Computed properties of Nb2GaSi (P63/mmc)

Nb2GaSi was built from Ta2GaC (P63/mmc) by replacing C by Si, then replacing Ta by Nb.

How was it computed?
We optimised the atoms and lattice with plane-wave r2SCAN in VASP, keeping the symmetry. For comparison we relaxed it with the machine-learned potential PET-OMAD-S.

Computing times, on virtual CPUs of a shared AMD EPYC server
Method | k-points | One run
r2SCAN (VASP) | 12×12×3 | not given
r2SCAN (GPAW) | 12×12×3 | 3.2 min on 4 CPUs
MS-PBEl (VASP) | 12×12×3 | not given
PET-OMAD-S | n/a | under 1 s on 1 CPU
One run is the wall time to compute the 8-atom cell from scratch, at fixed geometry with those k-points, plus any analysis of its bands, orbitals and charges, which differs between methods.

The density of states is a broadened average over interpolated bands, and can be 20% or more from the value at the Fermi level itself.

What does the calculation predict?
Property | r2SCAN | PET-OMAD-S
Formation energy (eV/atom) | −0.234 | −0.248
Volume per atom (Å³) | 17.61 | 17.26
Bulk modulus (GPa) | n/a | 140
Density of states at E_F (states/eV per atom) | 0.62 | n/a

It has no band gap in r2SCAN, and the states at the Fermi level are mainly Nb d.

What is known of its stability?
At 0 K, PET-OMAD-S finds no imaginary vibration in a supercell of 32 atoms.

Where are the atoms?
Hexagonal, P63/mmc (No. 194), with a = 3.542 Å, c = 12.965 Å
Si 2a (0, 0, 0)
Ga 2c (1/3, 2/3, 1/4)
Nb 4f (2/3, 1/3, 0.1099)